Relaxed structures: Cu2CdGeSeSTe2

In Cu2CdGeSeSTe2, every Cu atom was replaced by Ag or Au. Each began in the structure of Cu2CdGeSeSTe2, and the atoms and the lattice relaxed within its symmetry.

Cu2CdGeSeSTe2 (Cm), relaxed in rev-vdW-DF2 (CP2K):
{"group": "Cm", "cell": {"a": 8.453, "b": 8.478, "c": 7.126, "beta": 125.96}, "sites": [["Cd", "2a", 0.2179, 0, 0.442], ["Cu", "4b", 0.2531, 0.2654, 0.0117], ["Ge", "2a", 0.2368, 0.5, 0.4605], ["S", "2a", 0.335, 0.5, 0.2097], ["Se", "2a", 0.3707, 0, 0.1943], ["Te", "4b", 0.3751, 0.2586, 0.7519]]}

Ag2CdGeSeSTe2 (Cm), relaxed in PBEsol (our DFT code):
{"group": "Cm", "cell": {"a": 8.374, "b": 8.694, "c": 7.31, "beta": 124.64}, "sites": [["Ag", "4b", 0.25, 0.2633, 0.0131], ["Cd", "2a", 0.2287, 0, 0.452], ["Ge", "2a", 0.2385, 0.5, 0.4602], ["S", "2a", 0.3494, 0.5, 0.2377], ["Se", "2a", 0.386, 0, 0.2151], ["Te", "4b", 0.3572, 0.2632, 0.7213]]}

Ag2CdGeSeSTe2 (Cm), relaxed in rev-vdW-DF2 (CP2K):
{"group": "Cm", "cell": {"a": 8.529, "b": 8.854, "c": 7.458, "beta": 124.57}, "sites": [["Ag", "4b", 0.2416, 0.2643, 0.0153], ["Cd", "2a", 0.2397, 0, 0.4509], ["Ge", "2a", 0.2443, 0.5, 0.4605], ["S", "2a", 0.3583, 0.5, 0.2429], ["Se", "2a", 0.3917, 0, 0.2103], ["Te", "4b", 0.3498, 0.2627, 0.7192]]}

Au2CdGeSeSTe2 (Cm), unstable to distortion according to a learned potential, relaxed in PBEsol (our DFT code):
{"group": "Cm", "cell": {"a": 8.48, "b": 8.641, "c": 7.223, "beta": 125.83}, "sites": [["Au", "4b", 0.2101, 0.2678, 0.9827], ["Cd", "2a", 0.3069, 0.5, 0.5495], ["Ge", "2a", 0.2938, 0, 0.5428], ["S", "2a", 0.1289, 0.5, 0.7589], ["Se", "2a", 0.1951, 0, 0.8024], ["Te", "4b", 0.1191, 0.2381, 0.2737]]}

Au2CdGeSeSTe2 (Cm), unstable to distortion according to a learned potential, relaxed in rev-vdW-DF2 (CP2K):
{"group": "Cm", "cell": {"a": 8.638, "b": 8.752, "c": 7.326, "beta": 125.7}, "sites": [["Au", "4b", 0.1973, 0.2708, 0.9771], ["Cd", "2a", 0.3206, 0.5, 0.549], ["Ge", "2a", 0.2987, 0, 0.5441], ["S", "2a", 0.1319, 0.5, 0.753], ["Se", "2a", 0.2063, 0, 0.8115], ["Te", "4b", 0.1154, 0.2388, 0.2772]]}
